Relaxed structures from a DFT study of F on O's site in Al2O3 (R-3c)

They can include metastable forms, forms that only their symmetry keeps from distorting, and reference structures, such as a clean host or a free molecule. Many lattices were held, and may come from another functional.

A supercell with the defect (32 Al, 1 F and 47 O atoms, charge +1), relaxed in r2SCAN:
80
Lattice="-4.7539 -8.2341 0 -9.5079 0 0 -4.7539 -2.7447 -8.6536" pbc="T T T"
Al -14.252 -8.221 -8.417
Al -9.51 -8.232 -8.411
Al -11.882 -4.112 -8.406
Al -7.152 -4.124 -8.432
O -13.349 -9.597 -7.571
O -11.153 -8.351 -7.563
O -15.909 -8.313 -7.595
O -13.53 -6.734 -7.565
O -8.779 -6.749 -7.574
O -10.965 -5.487 -7.569
O -6.202 -5.464 -7.567
O -8.786 -4.229 -7.573
O -11.159 -2.617 -7.563
O -6.446 -2.631 -7.591
O -8.58 -9.619 -7.547
O -13.523 -4.194 -7.541
Al -4.844 -2.736 -6.807
Al -11.879 -6.86 -6.731
Al -7.128 -6.826 -6.735
Al -9.5 -2.748 -6.734
Al -16.569 -9.516 -6.331
Al -9.51 -5.494 -6.254
Al -11.898 -9.596 -6.25
Al -14.247 -5.484 -6.24
O -10.192 -9.755 -5.418
O -14.992 -9.715 -5.414
O -12.611 -8.123 -5.403
O -7.846 -8.136 -5.418
O -15.179 -6.854 -5.41
O -10.425 -6.87 -5.406
O -12.599 -5.59 -5.399
O -7.856 -5.603 -5.414
O -10.239 -4.01 -5.404
O -5.439 -3.971 -5.399
F -12.683 -2.745 -5.408
O -8.047 -2.745 -5.408
Al -14.264 -8.23 -4.563
Al -9.493 -8.24 -4.576
Al -7.144 -4.127 -4.567
Al -11.815 -4.206 -4.487
Al -11.882 -6.896 -4.082
Al -7.125 -6.863 -4.086
Al -9.5 -2.741 -4.083
Al -4.844 -2.753 -4.01
O -10.956 -8.259 -3.251
O -8.775 -6.987 -3.251
O -6.4 -5.37 -3.254
O -3.826 -4.103 -3.271
O -11.158 -2.87 -3.254
O -4.016 -1.292 -3.276
O -6.211 -8.236 -3.248
O -13.532 -6.972 -3.243
O -11.156 -5.407 -3.222
O -8.595 -4.125 -3.247
O -6.446 -2.856 -3.226
O -8.787 -1.258 -3.244
Al -9.498 -5.502 -2.4
Al -4.756 -5.491 -2.406
Al -7.152 -1.365 -2.385
Al -2.374 -1.376 -2.411
Al -14.272 -8.232 -1.925
Al -9.512 -8.239 -1.927
Al -11.881 -4.115 -1.889
Al -7.143 -4.115 -1.912
O -7.866 -8.353 -1.096
O -12.619 -8.344 -1.08
O -10.233 -6.754 -1.086
O -5.484 -6.752 -1.075
O -12.812 -5.489 -1.081
O -8.053 -5.489 -1.081
O -10.232 -4.227 -1.077
O -5.483 -4.228 -1.089
O -7.867 -2.628 -1.068
O -3.112 -2.636 -1.083
O -10.432 -1.373 -1.081
O -5.678 -1.372 -1.082
Al -11.881 -6.864 -0.275
Al -7.143 -6.863 -0.251
Al -9.512 -2.739 -0.236
Al -4.764 -2.746 -0.239

A supercell with the defect (64 Al, 1 F and 95 O atoms, charge +1), relaxed in r2SCAN:
160
Lattice="9.5079 -5.4894 -4.3268 0 10.9788 -4.3268 9.5079 5.4894 4.3268" pbc="T T T"
O 10.248 4.038 -7.543
O 10.437 6.846 -7.545
Al 9.419 5.496 -6.807
Al 11.957 6.948 -6.333
Al 9.518 2.748 -6.245
Al 7.116 6.87 -6.248
O 8.78 -1.485 -5.406
O 11.155 0.116 -5.409
O 8.593 1.381 -5.407
O 11.166 2.652 -5.399
O 13.53 4.225 -5.402
O 8.826 4.265 -5.4
O 6.218 5.489 -5.409
F 11.089 5.489 -5.409
O 8.826 6.714 -5.417
O 4.026 6.751 -5.407
O 13.53 6.753 -5.415
O 6.408 8.342 -5.401
O 11.166 8.327 -5.418
O 3.833 9.611 -5.403
O 8.593 9.598 -5.41
Al 9.504 0 -4.568
Al 7.116 4.109 -4.569
Al 4.753 8.234 -4.566
Al 9.518 8.231 -4.572
Al 14.261 8.236 -4.565
Al 11.957 4.031 -4.484
Al 9.508 -2.742 -4.087
Al 11.883 1.346 -4.086
Al 7.134 1.371 -4.087
Al 4.749 5.489 -4.085
Al 14.277 5.493 -4.084
Al 2.382 9.611 -4.088
Al 7.136 9.602 -4.086
Al 11.891 9.606 -4.083
Al 16.621 9.595 -4.104
Al 9.419 5.482 -4.01
O 7.865 2.866 -3.256
O 10.437 4.133 -3.272
O 12.614 5.365 -3.255
O 10.248 6.941 -3.274
O 8.059 8.218 -3.253
O 17.326 11.089 -3.261
O 7.865 -2.866 -3.234
O 5.485 -1.262 -3.242
O 10.238 -1.262 -3.245
O 8.055 0 -3.245
O 12.81 0 -3.245
O 5.485 1.262 -3.248
O 10.238 1.262 -3.245
O 14.991 1.262 -3.242
O 12.616 2.832 -3.221
O 5.67 4.113 -3.249
O 15.182 4.116 -3.243
O 3.103 5.379 -3.246
O 7.818 5.379 -3.229
O 0.731 6.988 -3.241
O 5.476 6.973 -3.242
O 14.993 6.975 -3.248
O 3.296 8.241 -3.241
O 12.804 8.227 -3.249
O 17.567 8.251 -3.237
O 5.485 9.493 -3.242
O 10.239 9.481 -3.249
O 14.984 9.495 -3.248
O 3.106 11.103 -3.235
O 7.862 11.087 -3.245
O 12.61 11.089 -3.244
Al 7.134 -1.371 -2.403
Al 11.883 -1.346 -2.404
Al 4.75 2.743 -2.413
Al 9.508 2.742 -2.403
Al 14.275 2.739 -2.39
Al 2.383 6.863 -2.407
Al 7.113 6.873 -2.387
Al 11.89 6.857 -2.402
Al 16.644 6.866 -2.404
Al 4.769 10.975 -2.406
Al 9.51 10.975 -2.404
Al 14.257 10.979 -2.405
Al 4.76 -0.003 -1.925
Al 9.504 0 -1.922
Al 14.264 0 -1.923
Al 2.377 4.12 -1.928
Al 7.12 4.114 -1.915
Al 11.89 4.118 -1.885
Al 16.641 4.122 -1.922
Al 4.753 8.232 -1.926
Al 9.505 8.235 -1.921
Al 14.261 8.234 -1.924
Al 7.135 12.351 -1.925
Al 11.883 12.353 -1.919
O 13.338 -1.375 -1.086
O 1.647 -0.11 -1.08
O 6.407 -0.115 -1.082
O 11.155 -0.116 -1.081
O 15.908 -0.113 -1.087
O 4.03 1.482 -1.088
O 8.78 1.485 -1.084
O 13.535 1.482 -1.076
O 18.29 1.48 -1.071
O 1.454 2.744 -1.08
O 6.212 2.74 -1.085
O 10.962 2.746 -1.084
O 15.72 2.749 -1.079
O 4.028 4.007 -1.088
O 8.782 4.01 -1.093
O 13.538 4.007 -1.076
O 6.4 5.602 -1.076
O 11.154 5.6 -1.083
O 15.915 5.605 -1.082
O 3.83 6.864 -1.078
O 8.588 6.86 -1.087
O 13.341 6.858 -1.087
O 6.401 8.125 -1.081
O 11.154 8.117 -1.09
O 15.916 8.126 -1.089
O 8.779 9.717 -1.085
O 13.534 9.717 -1.083
O 6.208 10.979 -1.082
O 10.962 10.979 -1.082
O 8.779 12.241 -1.078
O 6.401 13.833 -1.083
O 11.154 13.84 -1.073
O 8.588 15.098 -1.076
Al 2.382 1.371 -0.279
Al 7.133 1.368 -0.241
Al 11.885 1.369 -0.236
Al 16.628 1.375 -0.248
Al 4.756 5.49 -0.24
Al 9.505 5.49 -0.237
Al 14.268 5.493 -0.238
Al 7.135 9.607 -0.238
Al 11.883 9.604 -0.244
Al 9.505 13.722 -0.242
Al 9.507 2.743 0.242
Al 14.258 2.746 0.249
Al 4.768 2.75 0.226
Al 7.13 6.862 0.247
Al 11.884 6.861 0.241
Al 9.51 10.983 0.241
O 5.674 1.373 1.079
O 10.428 1.371 1.081
O 15.177 1.377 1.086
O 7.859 2.634 1.08
O 12.609 2.635 1.085
O 3.108 2.658 1.058
O 5.483 4.228 1.078
O 10.235 4.228 1.081
O 8.052 5.489 1.082
O 12.806 5.489 1.082
O 10.235 6.751 1.083
O 7.859 8.345 1.083
O 12.609 8.344 1.078
O 10.428 9.608 1.082
O 7.862 10.871 1.082
Al 7.13 4.117 1.916
Al 11.884 4.118 1.922
Al 9.507 8.236 1.921
Al 9.505 5.489 2.4

A supercell with the defect (32 Al, 1 F and 47 O atoms, charge +1), relaxed in HSE06:
80
Lattice="-4.7509 -8.2288 0 -9.5018 0 0 -4.7509 -2.7429 -8.6486" pbc="T T T"
Al -14.241 -8.215 -8.411
Al -9.503 -8.227 -8.405
Al -11.873 -4.11 -8.4
Al -7.146 -4.121 -8.427
O -13.338 -9.591 -7.567
O -15.897 -8.307 -7.591
O -11.144 -8.346 -7.558
O -13.52 -6.729 -7.561
O -8.772 -6.744 -7.569
O -10.957 -5.483 -7.565
O -6.197 -5.46 -7.563
O -8.779 -4.226 -7.568
O -11.15 -2.614 -7.559
O -6.441 -2.629 -7.587
O -8.572 -9.613 -7.543
O -13.513 -4.191 -7.536
Al -4.839 -2.733 -6.805
Al -11.869 -6.856 -6.728
Al -7.122 -6.821 -6.732
Al -9.492 -2.746 -6.731
Al -16.555 -9.508 -6.328
Al -11.889 -9.59 -6.245
Al -14.236 -5.48 -6.236
Al -9.502 -5.49 -6.25
O -14.98 -9.709 -5.411
O -10.184 -9.749 -5.415
O -12.601 -8.118 -5.4
O -7.839 -8.13 -5.416
O -10.416 -6.866 -5.403
O -15.168 -6.849 -5.407
O -12.589 -5.587 -5.395
O -7.849 -5.599 -5.411
O -10.23 -4.008 -5.4
O -5.434 -3.968 -5.396
F -12.673 -2.743 -5.405
O -8.041 -2.743 -5.405
Al -14.253 -8.225 -4.561
Al -9.484 -8.235 -4.575
Al -7.138 -4.125 -4.566
Al -11.804 -4.206 -4.483
Al -11.873 -6.893 -4.078
Al -7.118 -6.859 -4.083
Al -9.492 -2.739 -4.08
Al -4.839 -2.752 -4.006
O -6.395 -5.366 -3.252
O -3.821 -4.101 -3.269
O -11.149 -2.869 -3.252
O -4.012 -1.292 -3.274
O -10.948 -8.254 -3.249
O -6.206 -8.231 -3.247
O -13.522 -6.968 -3.241
O -8.767 -6.983 -3.25
O -11.147 -5.405 -3.219
O -8.588 -4.123 -3.244
O -6.44 -2.855 -3.224
O -8.78 -1.257 -3.242
Al -9.49 -5.499 -2.4
Al -4.752 -5.488 -2.405
Al -7.146 -1.364 -2.384
Al -2.371 -1.376 -2.411
Al -14.262 -8.227 -1.923
Al -9.504 -8.235 -1.925
Al -11.871 -4.112 -1.885
Al -7.137 -4.112 -1.91
O -12.609 -8.339 -1.08
O -7.86 -8.348 -1.096
O -10.224 -6.75 -1.086
O -5.479 -6.748 -1.074
O -12.802 -5.486 -1.081
O -8.046 -5.486 -1.081
O -10.223 -4.224 -1.076
O -5.478 -4.226 -1.088
O -7.861 -2.626 -1.067
O -3.108 -2.635 -1.083
O -10.424 -1.372 -1.08
O -5.674 -1.372 -1.081
Al -11.871 -6.86 -0.277
Al -7.137 -6.859 -0.252
Al -9.504 -2.738 -0.237
Al -4.76 -2.745 -0.239

A supercell with the defect (32 Al, 1 F and 47 O atoms, charge +1), relaxed in PBEsol:
80
Lattice="-4.7727 -8.2666 0 -9.5455 0 0 -4.7727 -2.7555 -8.6721" pbc="T T T"
Al -14.306 -8.253 -8.432
Al -9.546 -8.265 -8.426
Al -11.927 -4.128 -8.421
Al -7.178 -4.14 -8.447
O -8.609 -9.657 -7.563
O -13.398 -9.635 -7.587
O -11.196 -8.386 -7.579
O -15.971 -8.346 -7.613
O -13.583 -6.758 -7.582
O -8.814 -6.773 -7.59
O -11.005 -5.509 -7.586
O -6.223 -5.485 -7.583
O -13.575 -4.213 -7.557
O -8.82 -4.247 -7.589
O -11.202 -2.625 -7.58
O -6.472 -2.639 -7.606
Al -7.155 -6.853 -6.753
Al -9.535 -2.759 -6.751
Al -4.86 -2.747 -6.824
Al -11.924 -6.887 -6.749
Al -16.632 -9.553 -6.342
Al -11.943 -9.634 -6.26
Al -14.302 -5.506 -6.251
Al -9.546 -5.515 -6.265
O -15.049 -9.756 -5.425
O -10.23 -9.795 -5.429
O -12.658 -8.153 -5.415
O -7.875 -8.166 -5.43
O -15.24 -6.882 -5.422
O -10.467 -6.897 -5.417
O -12.646 -5.615 -5.41
O -7.884 -5.627 -5.425
O -10.277 -4.025 -5.415
O -5.459 -3.986 -5.411
F -12.737 -2.756 -5.42
O -8.08 -2.756 -5.42
Al -14.319 -8.262 -4.575
Al -9.529 -8.272 -4.589
Al -7.17 -4.144 -4.581
Al -11.859 -4.225 -4.498
Al -11.928 -6.924 -4.087
Al -7.151 -6.89 -4.092
Al -9.536 -2.752 -4.089
Al -4.86 -2.764 -4.016
O -10.996 -8.292 -3.258
O -6.232 -8.269 -3.255
O -8.809 -7.016 -3.258
O -6.425 -5.389 -3.261
O -8.625 -4.142 -3.254
O -3.837 -4.12 -3.278
O -11.201 -2.883 -3.261
O -8.821 -1.261 -3.251
O -4.031 -1.295 -3.283
O -13.585 -7.001 -3.25
O -11.2 -5.429 -3.226
O -6.471 -2.869 -3.233
Al -9.533 -5.524 -2.408
Al -4.773 -5.513 -2.414
Al -7.178 -1.371 -2.393
Al -2.382 -1.382 -2.419
Al -14.327 -8.265 -1.926
Al -9.547 -8.273 -1.928
Al -11.926 -4.131 -1.889
Al -7.17 -4.132 -1.914
O -12.666 -8.38 -1.083
O -7.894 -8.388 -1.098
O -10.27 -6.78 -1.088
O -5.503 -6.778 -1.077
O -12.863 -5.511 -1.084
O -8.085 -5.511 -1.084
O -10.269 -4.245 -1.08
O -5.502 -4.247 -1.092
O -7.896 -2.637 -1.07
O -3.122 -2.645 -1.086
O -10.474 -1.378 -1.083
O -5.701 -1.378 -1.085
Al -11.926 -6.892 -0.279
Al -7.17 -6.891 -0.254
Al -9.547 -2.75 -0.24
Al -4.781 -2.757 -0.242
